Relaxed structures: Sc2AlN3

The amount of Si in strained Sc2AlN3 was varied, by putting it in place of one N atom (site 2 of 2) in cells of 30 and 12 atoms. In each cell the atoms and the lattice normal to the strained plane relaxed.

Si substituting for N (site 2 of 2) in Sc2AlN3 (Immm), under -1.5% of biaxial strain in the (001) plane ({110} on the underlying cubic axes), 6.67% Si, relaxed in PBEsol (VASP):
{"group": "C2/m", "cell": {"a": 10.037, "b": 9.473, "c": 7.437, "beta": 118.47}, "sites": [["Al", "2b", 0, 0.5, 0], ["Al", "4i", 0.1052, 0, 0.4074], ["Al", "4i", 0.2157, 0.5, 0.8293], ["N", "4h", 0, 0.1516, 0.5], ["N", "4i", 0.1008, 0, 0.8997], ["N", "4i", 0.1989, 0.5, 0.3002], ["N", "8j", 0.1023, 0.3405, 0.9088], ["N", "8j", 0.1991, 0.1531, 0.2987], ["Sc", "4g", 0, 0.1641, 0], ["Sc", "8j", 0.1019, 0.3172, 0.3856], ["Sc", "8j", 0.1995, 0.1664, 0.7997], ["Si", "2d", 0, 0.5, 0.5]]}

Si substituting for N (site 2 of 2) in Sc2AlN3 (Immm), under -1.5% of biaxial strain in the (001) plane ({110} on the underlying cubic axes), 16.7% Si, relaxed in PBEsol (VASP):
12
Lattice="4.3531 -3.0147 0 4.3531 3.0147 0 -2.1766 1.5074 5.1709" pbc="T T T"
Al 4.087 -2.491 0.013
Si 2.089 -0.223 0.013
N 6.521 0.05 0.013
Al 4.562 0.404 0.013
N 4.323 -1.557 1.73
N 4.36 1.361 1.734
Sc 2.153 1.494 1.797
Sc 6.567 1.373 2.057
Sc 4.39 2.88 3.139
Sc 4.33 -0.014 3.399
N 2.146 -0.05 3.466
N 2.183 2.868 3.462
